Relaxed structures from a DFT study of B on Ce's site in CeO2 (Fm-3m)

They can include metastable forms and reference structures, such as a clean host or a free molecule. Learned potentials proposed many of the starting structures, and made any amorphous part.

A periodic cell (BCe19O40, charge -1), relaxed in r2SCAN:
60
Lattice="-2.7188 5.4377 8.1565 8.1565 5.4377 2.7188 -8.1565 5.4377 -2.7188" pbc="T T T"
O -6.645 6.926 -1.255
Ce -2.705 2.72 0.035
Ce -5.466 5.439 -0.021
Ce 0.018 5.449 0.009
Ce -2.693 8.169 0.091
O -1.375 6.75 1.348
O -4.078 6.821 1.342
O -4.079 4.091 1.376
O -1.319 4.098 1.355
O 1.424 4.127 1.352
O -6.82 6.768 1.409
O 1.309 6.789 1.358
O 3.971 6.773 1.395
O -4.137 9.527 1.36
O -1.479 9.39 1.471
O 1.5 9.404 1.513
Ce -0.001 2.648 2.658
Ce -2.706 5.428 2.713
Ce 2.72 5.453 2.734
Ce -5.46 8.153 2.712
Ce -0.009 8.201 2.704
Ce -2.689 10.869 2.662
O -4.055 6.754 4.006
O -1.37 4.068 4.096
O 1.333 4.065 4.063
O -1.325 6.812 4.077
O 1.365 6.785 4.085
O 4.035 6.807 4.084
O -9.539 9.479 4.133
O -6.823 9.54 4.052
O -4.11 9.487 4.075
O -1.375 9.543 4.127
O -4.116 12.208 4.071
O -1.369 12.214 4.102
O 6.686 6.899 4.166
O 1.341 9.51 4.16
Ce 0.046 5.424 5.372
Ce -2.782 8.169 5.428
Ce 2.698 8.173 5.447
Ce -5.454 10.88 5.437
Ce -2.708 13.517 5.368
Ce -0.002 10.84 5.467
O -4.377 7.144 6.562
O -1.85 6.31 6.707
O 1.222 6.82 6.792
O -1.341 9.319 6.826
O -6.739 9.516 6.777
O 4.064 9.467 6.813
O -4.031 9.711 6.79
O -6.723 12.219 6.805
O -1.343 12.166 6.795
O 1.375 12.269 6.842
O -4.053 12.437 6.784
B -2.368 5.051 6.888
O 1.367 9.552 6.856
Ce 2.733 10.962 8.166
Ce -0.008 13.6 8.246
Ce 0.043 8.167 8.262
O 1.503 9.5 9.536
O 4.511 9.991 9.476

A periodic cell (BCe19O40, charge +1), relaxed in r2SCAN:
60
Lattice="-2.7188 5.4377 8.1565 8.1565 5.4377 2.7188 -8.1565 5.4377 -2.7188" pbc="T T T"
O -4.284 6.813 -1.345
B -0.535 10.357 -0.055
Ce -2.679 2.748 0.02
Ce 0.014 5.458 0.019
Ce -2.743 8.163 0.033
Ce -5.365 5.313 0.064
O -6.796 6.784 1.1
O -1.082 9.829 1.108
O 1.41 3.852 1.361
O -4.05 4.07 1.422
O -1.325 4.25 1.373
O 1.327 6.657 1.402
O -4.057 6.783 1.353
O 4.012 6.782 1.365
O -1.377 6.98 1.445
O -3.985 9.502 1.378
O 1.604 9.3 1.588
Ce 2.74 5.445 2.748
Ce -5.412 8.186 2.703
Ce -2.672 10.972 2.727
Ce -0.091 2.794 2.779
Ce -2.696 5.505 2.762
Ce 0.091 8.163 2.77
O -4.053 6.838 4.024
O -9.293 9.295 3.958
O -1.336 9.567 3.961
O -1.37 4.129 4.059
O 1.366 4.086 4.119
O 1.396 6.797 4.098
O 4.06 6.772 4.082
O -6.703 9.57 4.112
O -4.054 9.551 4.086
O -4.058 12.265 4.097
O 1.384 9.516 4.201
O -1.336 12.282 4.192
O -1.32 6.835 4.257
O 6.662 7.061 4.289
Ce -2.773 8.203 5.441
Ce -5.422 10.902 5.446
Ce 0.009 10.88 5.425
Ce 0.011 5.385 5.497
Ce 2.752 8.162 5.482
Ce -2.663 13.639 5.487
O -4.268 7.059 6.644
O -1.291 9.404 6.741
O 1.382 12.28 6.705
O 1.31 6.853 6.804
O -6.667 9.543 6.817
O -3.996 9.669 6.803
O -4.154 12.395 6.833
O 1.385 9.573 6.855
O 4.088 9.551 6.896
O -1.382 12.129 6.851
O -1.602 6.528 7.089
Ce 0.1 8.247 8.123
Ce 2.755 10.979 8.164
Ce 0.028 13.587 8.178
O -2.233 5.906 8.252
O 1.487 9.52 9.525
O 4.371 9.84 9.653

A periodic cell (BCe19O40, charge +3), relaxed in r2SCAN:
60
Lattice="-2.7188 5.4377 8.1565 8.1565 5.4377 2.7188 -8.1565 5.4377 -2.7188" pbc="T T T"
O -6.874 6.739 -1.59
O -4.101 6.814 -1.367
O -0.8 1.008 -0.098
Ce -2.774 2.78 0.037
Ce -5.411 5.476 -0.025
Ce -2.68 8.162 -0.028
O 1.303 9.554 1.181
O -4.087 4.112 1.29
O 1.342 4.057 1.338
O -1.312 6.713 1.32
O -6.799 6.837 1.258
O 1.455 6.799 1.305
O -4.151 9.517 1.304
O -1.382 4.032 1.433
O -4.074 6.799 1.433
O -1.524 9.344 1.462
Ce -0.067 8.162 2.643
Ce 0.003 2.76 2.724
Ce -2.723 5.445 2.742
Ce 2.731 5.428 2.683
Ce -5.456 8.151 2.692
Ce -2.761 10.788 2.654
O 6.842 6.709 3.949
O 1.353 9.543 3.925
O -1.409 12.248 3.923
O 1.336 4.103 4.045
O 1.346 6.798 4.032
O 4.085 6.818 4.038
O -6.929 9.482 4.032
O -4.118 9.485 4.036
O -4.159 12.19 4.042
O -1.346 6.848 4.059
O -1.377 9.541 4.096
O -1.371 4.104 4.285
O -4.051 6.767 4.298
Ce 2.689 8.151 5.347
O -9.805 10.107 5.301
Ce -2.854 13.5 5.339
Ce 0.05 5.498 5.356
Ce -2.677 8.229 5.371
Ce -5.484 10.848 5.406
Ce -0.013 10.914 5.353
O 4.068 9.479 6.65
O 1.353 9.497 6.71
O 1.371 12.18 6.723
O -1.346 12.411 6.72
O -1.523 6.694 6.846
O 1.288 6.791 6.755
O -4.092 9.325 6.779
O -6.834 9.518 6.772
O -1.347 9.568 6.765
O -4.083 12.071 6.759
B -2.02 6.151 8.102
Ce 0.034 8.21 8.119
Ce 2.706 10.729 8.078
Ce -2.71 10.862 8.138
Ce 0.102 13.496 8.151
O 3.966 9.328 9.291
O 1.307 9.526 9.456
O 1.572 12.241 9.455

A periodic cell (BCe19O40, atomic moments summing to 0.8 μB), relaxed in r2SCAN:
60
Lattice="-2.7188 5.4377 8.1565 8.1565 5.4377 2.7188 -8.1565 5.4377 -2.7188" pbc="T T T"
O -6.694 6.93 -1.254
Ce -2.749 2.78 -0.048
Ce -5.479 5.443 -0.022
Ce 0.01 5.443 0.006
Ce -2.704 8.161 0.081
O -1.375 6.728 1.346
O -4.079 6.822 1.349
O 1.308 6.784 1.335
O -1.338 4.017 1.37
O -4.093 4.104 1.351
O 1.431 4.136 1.364
O -6.823 6.784 1.414
O 3.97 6.796 1.393
O -4.131 9.527 1.373
O -1.482 9.399 1.477
O 1.493 9.399 1.506
Ce 0.073 2.705 2.707
Ce -2.707 5.419 2.711
Ce 2.745 5.465 2.729
Ce -5.458 8.141 2.727
Ce 0.007 8.196 2.7
Ce -2.727 10.793 2.716
O -4.045 6.744 4.015
O -6.825 9.546 4.044
O -1.39 12.235 4.012
O -1.347 4.077 4.096
O 1.361 4.08 4.062
O -1.31 6.815 4.084
O 1.418 6.796 4.072
O 4.145 6.83 4.1
O 6.79 6.787 4.06
O -9.541 9.481 4.11
O -4.111 9.47 4.087
O -1.38 9.538 4.137
O -4.134 12.189 4.074
O 1.335 9.519 4.151
Ce -2.711 13.52 5.346
Ce 0.053 5.432 5.366
Ce -2.772 8.153 5.436
Ce 2.715 8.178 5.442
Ce -5.465 10.902 5.428
Ce 0.001 10.84 5.463
O -4.375 7.141 6.579
O -1.837 6.317 6.737
O 1.212 6.831 6.784
O -1.35 9.323 6.834
O -6.76 9.534 6.753
O 1.363 9.549 6.844
O 4.071 9.458 6.801
O -4.053 9.718 6.798
O -6.758 12.231 6.798
O -1.359 12.164 6.755
O 1.368 12.263 6.838
O -4.065 12.452 6.782
B -2.362 5.054 6.888
Ce 2.729 10.952 8.155
Ce -0.023 13.6 8.215
Ce 0.034 8.173 8.251
O 1.517 9.518 9.541
O 4.516 10.004 9.464

A periodic cell (BCe19O40, charge +2, atomic moments summing to 0.9 μB), relaxed in r2SCAN:
60
Lattice="-2.7188 5.4377 8.1565 8.1565 5.4377 2.7188 -8.1565 5.4377 -2.7188" pbc="T T T"
O -4.269 6.831 -1.343
Ce -2.656 2.747 -0.001
Ce 0.019 5.46 0.013
Ce -2.762 8.131 0.04
B -0.624 10.25 0.034
Ce -5.373 5.317 0.057
O 0.448 0.406 0.27
O -6.804 6.779 1.111
O -1.151 9.737 1.183
O -4.061 6.77 1.346
O 1.424 3.881 1.357
O -4.051 4.07 1.416
O -1.32 4.22 1.356
O 1.346 6.676 1.39
O 4.048 6.801 1.351
O -4.007 9.503 1.361
O -1.368 6.934 1.457
O 1.561 9.338 1.532
Ce -0.087 2.779 2.748
Ce 2.759 5.455 2.729
Ce -5.421 8.184 2.679
Ce -2.693 10.98 2.716
Ce -2.693 5.496 2.76
Ce 0.087 8.148 2.766
O -9.287 9.333 3.937
O -1.348 4.118 4.034
O -4.052 6.868 4.001
O -1.349 9.57 3.971
O 1.362 4.082 4.093
O 1.405 6.783 4.09
O 4.07 6.785 4.08
O -6.697 9.574 4.092
O -4.06 9.583 4.061
O -4.075 12.285 4.099
O 6.703 7.01 4.216
O 1.383 9.498 4.174
O -1.357 12.291 4.158
O -1.32 6.824 4.303
Ce 0.063 5.364 5.442
Ce -2.787 8.275 5.376
Ce -5.44 10.919 5.445
Ce 0.007 10.889 5.406
Ce 2.759 8.171 5.476
Ce -2.656 13.643 5.489
O -4.198 7.072 6.626
O -1.283 9.375 6.742
O 1.38 12.29 6.704
O 1.269 6.868 6.8
O -6.684 9.547 6.818
O 1.415 9.608 6.829
O -4.005 9.694 6.779
O -1.378 12.135 6.828
O -4.151 12.399 6.834
O 4.116 9.571 6.912
O -1.664 6.441 7.382
Ce 0.163 8.323 8.144
Ce 2.785 11.011 8.156
Ce 0.024 13.601 8.163
O 1.511 9.548 9.514
O 4.362 9.825 9.708

A periodic cell (BCe38O78, charge -1), relaxed in r2SCAN:
117
Lattice="-8.1565 5.4377 8.1565 -8.1565 -8.1565 5.4377 8.1565 5.4377 8.1565" pbc="T T T"
O -1.482 -1.495 1.465
Ce -2.671 0.007 2.683
O -4.066 -4.079 4.107
O -4.072 -1.367 4.08
O -1.341 -1.352 4.109
O -1.342 1.346 4.126
O 1.369 1.346 4.129
O -4.07 1.369 4.082
Ce -2.706 -2.71 5.428
Ce -5.41 -0.009 5.439
Ce 0.011 -0.002 5.448
Ce -2.698 2.704 5.435
Ce 2.744 2.717 5.436
Ce -5.443 -5.445 5.534
O -4.084 -4.092 6.817
O -6.792 -4.017 6.795
O -4.07 -1.365 6.795
O -1.353 -1.367 6.793
O -6.784 -1.329 6.804
O -4.063 1.346 6.809
O -6.781 1.368 6.766
O -1.351 1.36 6.822
O 1.373 1.36 6.825
O -6.787 4.071 6.841
O -4.064 4.071 6.771
O -1.327 4.073 6.799
O 1.424 4.069 6.795
O 4.258 4.072 6.805
O -6.654 -6.667 6.915
Ce -8.155 -5.476 8.13
Ce -2.715 0.003 8.147
Ce -5.44 -2.719 8.171
Ce -8.142 0.012 8.158
Ce -5.425 2.712 8.224
Ce 0.013 2.71 8.165
Ce -2.72 5.427 8.158
Ce 2.718 5.433 8.164
O -1.319 -1.39 9.442
O -9.517 -4.089 9.515
O -6.787 -4.089 9.522
O -4.08 -4.055 9.523
O -9.492 -1.381 9.517
O -6.787 -1.38 9.518
O -4.063 -1.332 9.517
O -9.516 1.297 9.505
O -6.803 1.306 9.495
O -1.374 1.347 9.524
O -4.085 1.371 9.535
O 1.354 1.368 9.526
O -4.023 4.087 9.495
O -1.344 4.07 9.514
O 1.345 4.069 9.521
O 4.024 4.065 9.516
O -6.65 3.936 9.655
Ce -8.154 -2.736 10.859
Ce -2.712 -2.643 10.876
Ce -10.877 0.001 10.89
Ce -5.45 -0.003 10.894
Ce -0.069 -0.005 10.879
Ce -2.714 2.733 10.896
Ce 2.721 2.69 10.894
Ce -8.148 2.757 10.856
Ce -5.472 5.434 10.859
Ce 0 5.418 10.852
O -1.67 -1.046 12
O -12.387 -1.365 12.224
O -9.592 -1.363 12.231
O -6.877 -1.363 12.233
O -4.209 -1.39 12.241
O 1.371 1.184 12.246
O -9.517 1.354 12.232
O -6.786 1.357 12.238
O -4.072 1.363 12.243
O -1.319 1.484 12.245
O 1.371 4.014 12.234
O -4.075 4.087 12.238
O -1.362 4.13 12.239
O -4.062 6.82 12.249
O -1.342 6.791 12.221
O 1.368 6.759 12.215
O -6.8 4.083 12.294
Ce 0.023 8.091 13.531
Ce -8.163 -0.001 13.589
Ce -2.713 0.006 13.618
Ce -5.432 2.724 13.59
Ce 0.005 2.732 13.6
Ce -2.73 5.462 13.595
O -12.17 -1.367 14.946
O -9.495 -1.367 14.946
O -6.802 -1.363 14.944
O -4.125 -1.373 14.947
O -1.343 1.444 14.948
O -4.07 4.082 14.948
O -1.353 6.961 14.937
O -9.511 1.358 14.96
O -6.795 1.352 14.958
O -4.078 1.362 14.967
O -6.785 4.067 14.991
O -1.353 4.163 14.952
O -4.076 6.79 14.981
O -1.485 -1.212 15.07
Ce -10.867 0.006 16.319
Ce -5.419 -0.021 16.291
Ce -8.143 2.712 16.309
Ce -2.688 2.727 16.301
Ce -5.436 5.441 16.32
Ce -2.704 8.175 16.404
O -9.517 1.321 17.691
O -6.777 1.337 17.689
O -4.062 1.363 17.657
O -6.74 4.085 17.699
O -4.037 4.074 17.666
O -4.07 6.798 17.704
Ce -5.364 2.699 18.968
O -7.269 3.616 20.343
O -9.053 1.839 20.351
B -7.782 2.349 20.496

A periodic cell (BCe38O78, charge +1), relaxed in r2SCAN:
117
Lattice="-8.1565 5.4377 8.1565 -8.1565 -8.1565 5.4377 8.1565 5.4377 8.1565" pbc="T T T"
O -1.092 -1.082 1.077
Ce -2.71 0.08 2.7
O 1.349 1.34 3.816
O -1.35 -1.344 3.942
O -4.057 -4.06 4.065
O -4.076 -1.348 4.068
O -4.065 1.362 4.061
O -1.36 1.375 4.175
Ce -5.375 -5.382 5.381
Ce -2.7 -2.696 5.41
Ce -5.428 -0.035 5.428
Ce -0.003 -0.001 5.423
Ce 2.72 2.711 5.405
O -7.709 -7.718 5.496
Ce -2.731 2.72 5.471
O -6.582 3.818 6.641
O -1.36 -1.355 6.712
O 1.361 1.355 6.685
O -6.804 -4.331 6.782
O -4.073 -4.076 6.759
O -6.797 -1.492 6.798
O -4.079 -1.37 6.791
O -6.814 1.217 6.797
O -4.081 1.35 6.785
O -1.358 1.356 6.84
O -3.998 4.095 6.834
O -1.317 4.084 6.808
O 1.411 4.071 6.788
O 4.176 4.055 6.764
Ce -2.731 -0.001 8.139
Ce 0.012 2.716 8.147
Ce -8.292 -5.368 8.214
Ce -5.445 -2.75 8.156
Ce -8.153 -0.003 8.159
Ce -5.425 2.69 8.172
Ce -2.725 5.433 8.16
O -1.358 -1.371 9.428
O -6.843 -4.083 9.528
O -4.118 -4.091 9.486
O -9.563 -4.045 9.532
O -6.792 -1.393 9.512
O -4.08 -1.368 9.503
O -9.515 -1.309 9.524
O -6.827 1.289 9.507
O -4.085 1.349 9.518
O -1.373 1.344 9.539
O 1.346 1.366 9.46
O -9.541 1.47 9.525
O -3.963 4.083 9.537
O -1.298 4.073 9.512
O 1.414 4.077 9.513
O 4.184 4.06 9.508
O -6.565 3.891 9.725
Ce 2.729 2.721 10.85
Ce -8.158 -2.703 10.892
Ce -2.721 -2.652 10.863
Ce -10.876 0.014 10.863
Ce -5.45 -0.013 10.876
Ce -0.084 -0.013 10.88
Ce -8.081 2.728 10.867
Ce -2.692 2.711 10.88
Ce -5.376 5.305 10.94
Ce -0.008 5.431 10.875
O -1.598 -1.141 12.063
O -9.57 -1.353 12.235
O -6.856 -1.359 12.241
O -4.179 -1.392 12.23
O -12.33 -1.329 12.213
O -4.069 1.346 12.245
O 1.4 1.262 12.19
O -9.498 1.366 12.247
O -6.783 1.362 12.224
O 1.36 4.034 12.225
O -1.354 4.104 12.242
O -1.339 6.802 12.225
O 1.382 6.774 12.234
O -1.325 1.435 12.256
O -4.065 4.052 12.257
O -4.057 6.776 12.256
O -6.79 4.068 12.358
Ce -5.443 -2.723 13.583
Ce -8.18 0.007 13.594
Ce -2.736 0.019 13.599
Ce -5.439 2.694 13.631
Ce -0.005 2.71 13.586
Ce -2.699 5.458 13.607
Ce 0.065 8.145 13.583
O -4.16 -1.382 14.935
O -6.813 1.352 14.931
O -1.372 6.917 14.948
O -12.47 -1.362 14.953
O -9.619 -1.356 14.959
O -6.864 -1.364 14.95
O -9.526 1.361 14.986
O -4.094 1.36 14.983
O -1.364 1.495 14.967
O -4.085 4.085 14.96
O -1.357 4.165 14.953
O -4.087 6.8 14.967
O -1.546 -1.117 15.147
O -6.807 4.071 15.057
O -1.087 9.793 15.053
B -0.563 10.315 16.217
Ce -10.886 0.008 16.333
Ce -5.451 -0.017 16.304
Ce -8.172 2.707 16.322
Ce -2.749 2.759 16.321
Ce -5.45 5.426 16.333
Ce -2.741 8.145 16.298
O -6.827 1.353 17.61
O -9.555 1.345 17.736
O -4.116 1.349 17.703
O -4.074 4.072 17.665
O -4.089 6.79 17.664
O -6.793 4.077 17.834
Ce -5.452 2.623 19.05
O -7.079 3.786 20.646

A periodic cell (BCe38O78, charge +3), relaxed in r2SCAN:
117
Lattice="-8.1565 5.4377 8.1565 -8.1565 -8.1565 5.4377 8.1565 5.4377 8.1565" pbc="T T T"
O -1.523 -1.543 1.554
Ce -2.73 -0.094 2.735
O -1.366 1.366 3.984
O 1.372 1.37 4.005
O -4.058 -4.072 4.094
O -4.071 -1.366 4.089
O -4.102 1.349 4.126
O -1.344 -1.361 4.201
B -7.431 -7.443 5.423
Ce -5.364 -5.373 5.429
Ce 0.007 -0.003 5.43
Ce -2.722 2.695 5.426
Ce 2.712 2.703 5.443
Ce -2.7 -2.724 5.478
Ce -5.436 0.005 5.451
O -6.844 -6.846 6.595
O -1.354 1.341 6.749
O -6.77 -4.076 6.798
O -4.064 -4.082 6.803
O -4.064 -1.362 6.81
O -6.788 -1.312 6.801
O 1.361 1.351 6.765
O -6.78 1.551 6.821
O -4.234 4.063 6.782
O -1.437 4.07 6.802
O 1.312 4.073 6.799
O 4.011 4.074 6.801
O -1.339 -1.376 6.943
O -4.056 1.334 6.852
Ce -0.01 2.729 8.132
O -7.089 4.661 8.089
Ce -8.129 -5.409 8.181
Ce -5.431 -2.701 8.17
Ce -8.141 -0.005 8.176
Ce -2.699 -0.03 8.188
Ce -5.362 2.64 8.222
Ce -2.725 5.425 8.161
Ce 2.724 5.431 8.176
O -6.865 4.122 9.42
O -9.494 -4.095 9.524
O -6.794 -4.074 9.514
O -4.077 -4.119 9.517
O -9.495 -1.382 9.521
O -6.781 -1.352 9.533
O -4.07 -1.405 9.522
O -9.471 1.29 9.509
O -4.037 1.323 9.55
O -1.319 1.348 9.491
O 1.378 1.369 9.495
O -4.094 4.048 9.534
O -1.382 4.064 9.515
O 1.338 4.074 9.515
O 4.021 4.095 9.511
O -6.741 1.369 9.57
O -1.318 -1.387 9.785
Ce 0.079 0.068 10.814
Ce -2.76 -2.861 10.856
Ce -8.154 -2.721 10.883
Ce -10.846 0.005 10.872
Ce -5.415 -0.019 10.909
Ce -8.228 2.687 10.898
Ce -2.7 2.69 10.893
Ce 2.739 2.728 10.868
Ce -5.394 5.444 10.899
Ce 0.007 5.4 10.868
O -6.777 4.075 12.147
O -9.499 -1.372 12.248
O -6.726 -1.367 12.249
O -12.253 -1.346 12.222
O -1.354 1.183 12.215
O 1.392 1.322 12.217
O -9.519 1.353 12.231
O -1.345 3.983 12.241
O -4.067 4.065 12.238
O 1.369 4.051 12.247
O -1.382 6.745 12.236
O -4.087 6.764 12.226
O 1.328 6.771 12.24
O -3.873 -1.364 12.259
O -6.804 1.342 12.307
O -4.086 1.361 12.268
O -0.773 -1.703 13.535
Ce -8.147 -0.008 13.623
Ce -5.454 2.719 13.605
Ce 0.016 2.701 13.601
Ce -2.724 5.395 13.608
Ce -0.121 8.081 13.57
Ce -2.782 0.047 13.662
O -1.476 9.372 14.782
O -1.296 -1.45 14.866
O -12.25 -1.359 14.947
O -9.494 1.351 14.933
O -6.799 4.072 14.927
O -4.071 6.79 14.944
O -9.523 -1.386 14.952
O -6.788 -1.367 14.971
O -4.06 -1.34 15.003
O -1.351 1.311 14.964
O -4.081 1.357 14.963
O -1.336 4.019 14.955
O -4.071 4.071 14.96
O -1.347 6.708 14.96
O -6.793 1.356 15.087
Ce -10.869 -0.031 16.288
Ce -2.689 2.713 16.319
Ce -5.405 5.456 16.286
Ce -2.684 8.169 16.32
Ce -5.444 -0.024 16.36
Ce -8.139 2.705 16.365
O -9.519 1.32 17.582
O -4.064 1.367 17.668
O -6.742 4.108 17.678
O -4.048 4.075 17.671
O -4.053 6.8 17.679
O -6.795 1.369 17.945
Ce -5.352 2.774 18.978
O -6.931 3.939 20.47

A periodic cell (BCe38O78, atomic moments summing to 0.8 μB), relaxed in r2SCAN:
117
Lattice="-8.1565 5.4377 8.1565 -8.1565 -8.1565 5.4377 8.1565 5.4377 8.1565" pbc="T T T"
O -1.489 -1.464 1.469
Ce -2.72 -0.069 2.729
O -1.369 1.367 4.043
O -4.085 -4.091 4.112
O -4.086 -1.387 4.085
O -1.365 -1.352 4.121
O -4.088 1.342 4.092
O 1.361 1.365 4.139
Ce -2.716 -2.728 5.443
Ce -5.431 -0.011 5.447
Ce 0 0.001 5.449
Ce -2.706 2.704 5.427
Ce -5.452 -5.449 5.525
Ce 2.751 2.72 5.452
O -4.094 -4.096 6.821
O -6.799 -4.014 6.807
O -4.078 -1.366 6.8
O -1.36 -1.366 6.798
O -6.799 -1.333 6.804
O -4.07 1.348 6.807
O -6.791 1.365 6.766
O -1.356 1.361 6.786
O 1.368 1.362 6.828
O -6.791 4.069 6.833
O -4.066 4.07 6.757
O -1.332 4.075 6.8
O 1.428 4.078 6.804
O 4.255 4.081 6.818
O -6.7 -6.671 6.918
Ce -2.723 0.007 8.143
Ce -8.091 -5.434 8.176
Ce -5.434 -2.707 8.173
Ce -8.155 0.01 8.156
Ce -5.431 2.712 8.215
Ce 0.009 2.716 8.159
Ce -2.727 5.428 8.152
Ce 2.72 5.437 8.168
O -9.498 -4.074 9.524
O -6.776 -4.082 9.53
O -4.077 -4.052 9.532
O -9.502 -1.37 9.514
O -6.797 -1.374 9.516
O -1.329 -1.388 9.453
O -4.069 -1.329 9.519
O -9.527 1.316 9.505
O -6.817 1.308 9.491
O -4.094 1.375 9.524
O -1.38 1.35 9.509
O 1.344 1.366 9.531
O -4.032 4.093 9.486
O -1.351 4.073 9.511
O 1.339 4.07 9.521
O 4.011 4.064 9.53
O -6.656 3.936 9.657
Ce -8.162 -2.722 10.871
Ce -2.715 -2.648 10.871
Ce -10.886 0.002 10.888
Ce -5.472 0.003 10.877
Ce -0.072 -0.008 10.87
Ce 2.7 2.678 10.897
Ce -8.152 2.756 10.855
Ce -2.723 2.75 10.875
Ce -5.48 5.429 10.859
Ce -0.005 5.416 10.855
O -1.67 -1.051 12.019
O -12.396 -1.366 12.223
O -9.599 -1.361 12.23
O -6.883 -1.358 12.235
O -4.219 -1.371 12.247
O -9.527 1.356 12.233
O -6.8 1.367 12.232
O -4.09 1.374 12.22
O -1.347 1.487 12.24
O 1.352 4.002 12.238
O -4.089 4.092 12.23
O -1.372 4.128 12.236
O -1.353 6.787 12.222
O 1.357 6.757 12.211
O 1.35 1.181 12.253
O -6.821 4.097 12.292
O -4.071 6.819 12.252
Ce -2.763 0.049 13.535
Ce 0.017 8.088 13.527
Ce -8.169 0.004 13.59
Ce -5.451 2.737 13.591
Ce -0.01 2.723 13.6
Ce -2.739 5.456 13.59
O -12.194 -1.365 14.945
O -9.494 -1.367 14.945
O -6.767 -1.364 14.941
O -4.095 1.376 14.936
O -4.079 4.088 14.946
O -1.362 4.12 14.948
O -1.362 6.946 14.939
O -4.034 -1.349 14.968
O -1.373 -1.334 14.952
O -9.52 1.357 14.962
O -6.805 1.354 14.956
O -1.371 1.354 14.963
O -6.799 4.074 14.985
O -4.079 6.799 14.985
Ce -10.874 0.002 16.322
Ce -5.416 -0.021 16.289
Ce -8.149 2.71 16.309
Ce -2.696 2.72 16.298
Ce -5.442 5.438 16.319
Ce -2.71 8.169 16.402
O -4.054 1.348 17.639
O -9.52 1.321 17.692
O -6.773 1.334 17.683
O -6.75 4.086 17.698
O -4.044 4.064 17.662
O -4.079 6.798 17.704
Ce -5.37 2.697 18.964
O -9.056 1.839 20.346
O -7.27 3.615 20.343
B -7.784 2.347 20.49

A periodic cell (BCe38O78, charge +2, atomic moments summing to 0.9 μB), relaxed in r2SCAN:
117
Lattice="-8.1565 5.4377 8.1565 -8.1565 -8.1565 5.4377 8.1565 5.4377 8.1565" pbc="T T T"
O -1.164 -1.16 1.159
Ce -2.725 0.075 2.717
O 1.354 1.345 3.816
O -1.347 -1.342 3.965
O -4.038 -4.041 4.072
O -4.074 -1.339 4.07
O -4.065 1.362 4.064
O -1.362 1.378 4.151
Ce -5.318 -5.325 5.416
Ce -2.681 -2.679 5.418
Ce -5.429 -0.031 5.431
Ce 0.001 0.004 5.423
Ce 2.725 2.718 5.407
Ce -2.717 2.717 5.468
O -7.749 -7.758 5.677
O -6.582 3.868 6.64
O -1.351 -1.348 6.717
O 1.362 1.356 6.683
O -6.788 -4.31 6.793
O -4.05 -4.054 6.775
O -6.795 -1.476 6.8
O -4.076 -1.357 6.794
O -6.814 1.245 6.802
O -4.083 1.359 6.783
O -1.356 1.362 6.824
O -3.986 4.098 6.821
O -1.311 4.091 6.806
O 1.417 4.075 6.789
O 4.181 4.053 6.77
Ce -2.74 0.009 8.131
Ce 0.011 2.732 8.132
Ce 2.719 5.432 8.148
Ce -8.282 -5.365 8.215
Ce -5.444 -2.733 8.171
Ce -8.155 0.002 8.165
Ce -5.428 2.704 8.168
Ce -2.727 5.438 8.164
O -1.365 -1.353 9.42
O -6.836 -4.076 9.532
O -4.105 -4.079 9.496
O -9.55 -4.047 9.526
O -6.792 -1.378 9.514
O -4.08 -1.36 9.51
O -9.515 -1.314 9.525
O -6.828 1.311 9.515
O -9.551 1.443 9.536
O -4.09 1.361 9.515
O -1.38 1.363 9.522
O 1.33 1.366 9.454
O 4.158 4.048 9.515
O -3.986 4.093 9.534
O -1.312 4.084 9.509
O 1.404 4.076 9.513
O -6.61 3.941 9.679
Ce -0.106 0.039 10.829
Ce -8.155 -2.698 10.891
Ce -2.72 -2.639 10.867
Ce -10.873 0.008 10.867
Ce -5.445 -0.004 10.878
Ce -8.084 2.713 10.886
Ce -2.703 2.726 10.88
Ce 2.723 2.723 10.852
Ce -5.374 5.316 10.947
Ce -0.008 5.43 10.875
O -1.544 -1.139 12.06
O -6.85 -1.358 12.243
O -4.153 -1.388 12.233
O -12.38 -1.329 12.218
O -9.585 -1.349 12.239
O 1.4 1.212 12.192
O -4.065 1.349 12.243
O -6.778 1.36 12.229
O -1.326 1.451 12.239
O 1.363 4.013 12.226
O -1.352 4.114 12.243
O -1.331 6.814 12.233
O 1.382 6.768 12.238
O -9.487 1.368 12.256
O -6.784 4.065 12.35
O -4.064 4.059 12.255
O -4.051 6.782 12.264
Ce -8.174 0.007 13.603
Ce -2.721 0.017 13.589
Ce -5.431 2.691 13.634
Ce -0.001 2.711 13.588
Ce -2.693 5.457 13.608
Ce 0.078 8.143 13.587
O -4.14 -1.384 14.939
O -6.805 1.353 14.932
O -9.611 -1.351 14.965
O -6.852 -1.366 14.952
O -12.453 -1.345 14.967
O -9.513 1.366 15.008
O -4.082 1.356 14.974
O -1.355 1.476 14.96
O -4.08 4.083 14.96
O -1.351 4.155 14.952
O -4.095 6.789 14.976
O -1.375 6.917 14.955
O -1.496 -1.161 15.093
O -6.803 4.072 15.073
O -1.094 9.788 15.124
Ce -5.447 -0.024 16.292
Ce -8.168 2.707 16.331
Ce -2.732 2.757 16.308
Ce -5.454 5.42 16.331
Ce -2.776 8.109 16.309
B -0.654 10.221 16.32
Ce -10.872 0.013 16.352
O -6.808 1.344 17.604
O -4.098 1.344 17.689
O -4.073 4.055 17.661
O -4.104 6.774 17.672
O -9.537 1.36 17.773
O -6.802 4.068 17.895
Ce -5.403 2.602 19.003
O -7.149 3.709 20.939
